Crystal record: Ag2TlAsS4 (I222)

The starting structure is a calculated one from the Alexandria database (agm004774409).

Our DFT code relaxed the cell in r2SCAN, with our DFT code's soft PAW datasets, plane waves to 500 eV, Gaussian smearing of 0.02 eV. That geometry also served for the hybrid HISS (our DFT code). A copy was also relaxed with PBEsol (VASP).

Computing times, on virtual CPUs of a shared AMD EPYC server
Method | k-points | One run
r2SCAN (our DFT code) | 5×5×5 | 55 s on 1 CPU
r2SCAN (GPAW) | 5×5×5 | not given
PBEsol (VASP) | 5×5×5 | not given
rSCAN (VASP) | 5×5×5 | not given
v2-sregTM (VASP) | 5×5×5 | not given
HSE06 (our DFT code) | 5×5×5 | 64 s on 4 CPUs
HISS (our DFT code) | 3×3×3 | 64 s on 1 CPU
One run is the wall time to compute the 8-atom cell from scratch, at fixed geometry with those k-points, plus any analysis of its bands, orbitals and charges, which differs between methods. Semilocal runs correct the energies, forces and stresses of HISS (our DFT code) for a coarse k-mesh, and a single run's time leaves them out.

Spin-orbit coupling is left out of the properties listed below, though the crystal holds Tl. The formation energy's elemental references include the S8 molecule. HISS is a doubly range-separated hybrid on PBE, with exact exchange only at middle range.

data_Ag2TlAsS4
_symmetry_space_group_name_H-M 'I222'
_symmetry_Int_Tables_number 23
_cell_length_a 6.71
_cell_length_b 6.934
_cell_length_c 8.213
_cell_angle_alpha 90
_cell_angle_beta 90
_cell_angle_gamma 90
loop_
_atom_site_label
_atom_site_fract_x
_atom_site_fract_y
_atom_site_fract_z
S1 0.1882 0.1865 0.3502
As1 0 0 0.5
Ag1 0 0.5 0.1969
Tl1 0 0 0

As has 4 S at 2.19 Å.

Property | Method and value
Band gap (eV) | r2SCAN gives 0.95, HISS gives 2.10, PBEsol gives 0.33
Formation energy (eV/atom) | r2SCAN gives −0.254, PBEsol gives −0.141
Volume per atom (Å³) | r2SCAN gives 23.88, PBEsol gives 22.64
Harmonic-mean electron mass (m_e) | r2SCAN gives 1.085, HISS gives 0.960, PBEsol gives 0.895
Harmonic-mean hole mass (m_e) | r2SCAN gives 0.46, HISS gives 0.45, PBEsol gives 0.39

In r2SCAN the gap is indirect; the valence edge is mainly S p and Ag d; the conduction edge is mainly S p and As s.

At 0 K, PBEsol finds a vibration that is very soft or unstable. The hybrid HSE06 in our DFT code relaxes the crystal into a higher symmetry, or very nearly so.